PtCuGaAs (P3m1)

The starting structure is that of SnCu (P6_3/mmc), with half of the Cu replaced by Pt and Sn replaced by equal parts of Ga and As in one ordered arrangement.

GPAW relaxed the cell in PBEsol, with GPAW's PBE PAW data sets, plane waves to 550 eV, Gaussian smearing of 0.1 eV. A copy was also relaxed with the machine-learned potential MACE-MPA-0.

Computing times, on virtual CPUs of a shared server
Method | k-points | One run
PBEsol (GPAW) | 12×12×8 | 88 s on 2 CPUs
MACE-MPA-0 | n/a | under 1 s on 1 CPU
One run is the wall time to compute the 4-atom cell from scratch, at fixed geometry with those k-points, plus any analysis of its bands, orbitals and charges, which differs between methods.

The density of states is a broadened average over interpolated bands, and can be 20% or more from the value at the Fermi level itself. The Fermi velocity is from interpolated bands, which at times puts it 10 to 20% too low.

Formation energy (eV/atom): PBEsol gives −0.269, MACE-MPA-0 gives −0.279
Volume per atom (Å³): PBEsol gives 16.20, MACE-MPA-0 gives 16.96
Bulk modulus (GPa): MACE-MPA-0 gives 95
Density of states at E_F (states/eV per atom): PBEsol gives 0.36
Highest phonon at Γ (cm⁻¹): PBEsol gives 246, MACE-MPA-0 gives 210
Mean Fermi velocity (10⁵ m/s): PBEsol gives 7.1

It has no band gap in PBEsol.

At 0 K, PBEsol finds no imaginary vibration at the zone centre.

data_PtCuGaAs
_symmetry_space_group_name_H-M 'P3m1'
_symmetry_Int_Tables_number 156
_cell_length_a 3.811
_cell_length_b 3.811
_cell_length_c 5.153
_cell_angle_alpha 90
_cell_angle_beta 90
_cell_angle_gamma 120
loop_
_atom_site_label
_atom_site_fract_x
_atom_site_fract_y
_atom_site_fract_z
Cu1 0 0 0.4951
Ga1 0.6667 0.3333 0.7499
As1 0.3333 0.6667 0.2608
Pt1 0 0 0.9942